Relaxed structures: RbZnAuTe2

Biaxial strain was applied to RbZnAuTe2 in the (010) plane. Positive strain is tensile. Indices refer to the conventional cell of the ordered crystal (Cmme). The atoms and the rest of the lattice relaxed, so that the only stress is the imposed one.

RbZnAuTe2 (Cmme), -2.4% biaxial strain in the (010) plane, relaxed in HSE06 (VASP):
{"group": "Cmme", "cell": {"a": 6.438, "b": 14.86, "c": 6.994}, "sites": [["Au", "4d", 0, 0, 0.5], ["Rb", "4g", 0, 0.25, 0.2613], ["Te", "8m", 0, 0.1074, 0.7912], ["Zn", "4a", 0.25, 0, 0]]}

RbZnAuTe2 (Cmme), -2.4% biaxial strain in the (010) plane, relaxed in PBEsol (GPAW):
{"group": "Cmme", "cell": {"a": 6.155, "b": 14.529, "c": 7.009}, "sites": [["Au", "4d", 0, 0, 0.5], ["Rb", "4g", 0, 0.25, 0.2651], ["Te", "8m", 0, 0.11, 0.79], ["Zn", "4a", 0.25, 0, 0]]}

RbZnAuTe2 (Cmme), -2.4% biaxial strain in the (010) plane, relaxed in r2SCAN (VASP):
{"group": "Cmme", "cell": {"a": 6.352, "b": 14.777, "c": 6.984}, "sites": [["Au", "4d", 0, 0, 0.5], ["Rb", "4g", 0, 0.25, 0.2675], ["Te", "8m", 0, 0.1084, 0.7912], ["Zn", "4a", 0.25, 0, 0]]}

RbZnAuTe2 (Cmme), -1.2% biaxial strain in the (010) plane, relaxed in HSE06 (VASP):
{"group": "Cmme", "cell": {"a": 6.517, "b": 14.711, "c": 7.08}, "sites": [["Au", "4d", 0, 0, 0.5], ["Rb", "4g", 0, 0.25, 0.2595], ["Te", "8m", 0, 0.1063, 0.7916], ["Zn", "4a", 0.25, 0, 0]]}

RbZnAuTe2 (Cmme), -1.2% biaxial strain in the (010) plane, relaxed in PBEsol (GPAW):
{"group": "Cmme", "cell": {"a": 6.231, "b": 14.367, "c": 7.095}, "sites": [["Au", "4d", 0, 0, 0.5], ["Rb", "4g", 0, 0.25, 0.2634], ["Te", "8m", 0, 0.1091, 0.7904], ["Zn", "4a", 0.25, 0, 0]]}

RbZnAuTe2 (Cmme), -1.2% biaxial strain in the (010) plane, relaxed in r2SCAN (VASP):
{"group": "Cmme", "cell": {"a": 6.43, "b": 14.617, "c": 7.07}, "sites": [["Au", "4d", 0, 0, 0.5], ["Rb", "4g", 0, 0.25, 0.2662], ["Te", "8m", 0, 0.1074, 0.7915], ["Zn", "4a", 0.25, 0, 0]]}

RbZnAuTe2 (Cmme), +1.2% biaxial strain in the (010) plane, relaxed in HSE06 (VASP):
{"group": "Cmme", "cell": {"a": 6.675, "b": 14.419, "c": 7.252}, "sites": [["Au", "4d", 0, 0, 0.5], ["Rb", "4g", 0, 0.25, 0.256], ["Te", "8m", 0, 0.1039, 0.7923], ["Zn", "4a", 0.25, 0, 0]]}

RbZnAuTe2 (Cmme), +1.2% biaxial strain in the (010) plane, relaxed in PBEsol (GPAW):
{"group": "Cmme", "cell": {"a": 6.382, "b": 14.05, "c": 7.267}, "sites": [["Au", "4d", 0, 0, 0.5], ["Rb", "4g", 0, 0.25, 0.26], ["Te", "8m", 0, 0.1068, 0.7909], ["Zn", "4a", 0.25, 0, 0]]}

RbZnAuTe2 (Cmme), +1.2% biaxial strain in the (010) plane, relaxed in r2SCAN (VASP):
{"group": "Cmme", "cell": {"a": 6.586, "b": 14.306, "c": 7.241}, "sites": [["Au", "4d", 0, 0, 0.5], ["Rb", "4g", 0, 0.25, 0.263], ["Te", "8m", 0, 0.1051, 0.7922], ["Zn", "4a", 0.25, 0, 0]]}

RbZnAuTe2 (Cmme), +2.4% biaxial strain in the (010) plane, relaxed in HSE06 (VASP):
{"group": "Cmme", "cell": {"a": 6.754, "b": 14.278, "c": 7.338}, "sites": [["Au", "4d", 0, 0, 0.5], ["Rb", "4g", 0, 0.25, 0.2534], ["Te", "8m", 0, 0.1025, 0.7926], ["Zn", "4a", 0.25, 0, 0]]}

RbZnAuTe2 (Cmme), +2.4% biaxial strain in the (010) plane, relaxed in PBEsol (GPAW):
{"group": "Cmme", "cell": {"a": 6.458, "b": 13.893, "c": 7.354}, "sites": [["Au", "4d", 0, 0, 0.5], ["Rb", "4g", 0, 0.25, 0.2578], ["Te", "8m", 0, 0.1056, 0.7912], ["Zn", "4a", 0.25, 0, 0]]}

RbZnAuTe2 (Cmme), +2.4% biaxial strain in the (010) plane, relaxed in r2SCAN (VASP):
{"group": "Cmme", "cell": {"a": 6.664, "b": 14.162, "c": 7.327}, "sites": [["Au", "4d", 0, 0, 0.5], ["Rb", "4g", 0, 0.25, 0.2614], ["Te", "8m", 0, 0.1038, 0.7925], ["Zn", "4a", 0.25, 0, 0]]}

RbZnAuTe2 (Cmme), +2.4% biaxial strain in the (010) plane, other dimensions held, relaxed in HSE06 (VASP):
{"group": "Cmme", "cell": {"a": 6.754, "b": 14.571, "c": 7.338}, "sites": [["Au", "4d", 0, 0, 0.5], ["Rb", "4g", 0, 0.25, 0.2495], ["Te", "8m", 0, 0.101, 0.7925], ["Zn", "4a", 0.25, 0, 0]]}

RbZnAuTe2 (Cmme), +2.4% biaxial strain in the (010) plane, other dimensions held, relaxed in PBEsol (GPAW):
{"group": "Cmme", "cell": {"a": 6.458, "b": 14.209, "c": 7.354}, "sites": [["Au", "4d", 0, 0, 0.5], ["Rb", "4g", 0, 0.25, 0.2535], ["Te", "8m", 0, 0.1039, 0.791], ["Zn", "4a", 0.25, 0, 0]]}

RbZnAuTe2 (Cmme), +2.4% biaxial strain in the (010) plane, other dimensions held, relaxed in r2SCAN (VASP):
{"group": "Cmme", "cell": {"a": 6.664, "b": 14.458, "c": 7.327}, "sites": [["Au", "4d", 0, 0, 0.5], ["Rb", "4g", 0, 0.25, 0.258], ["Te", "8m", 0, 0.1023, 0.7923], ["Zn", "4a", 0.25, 0, 0]]}
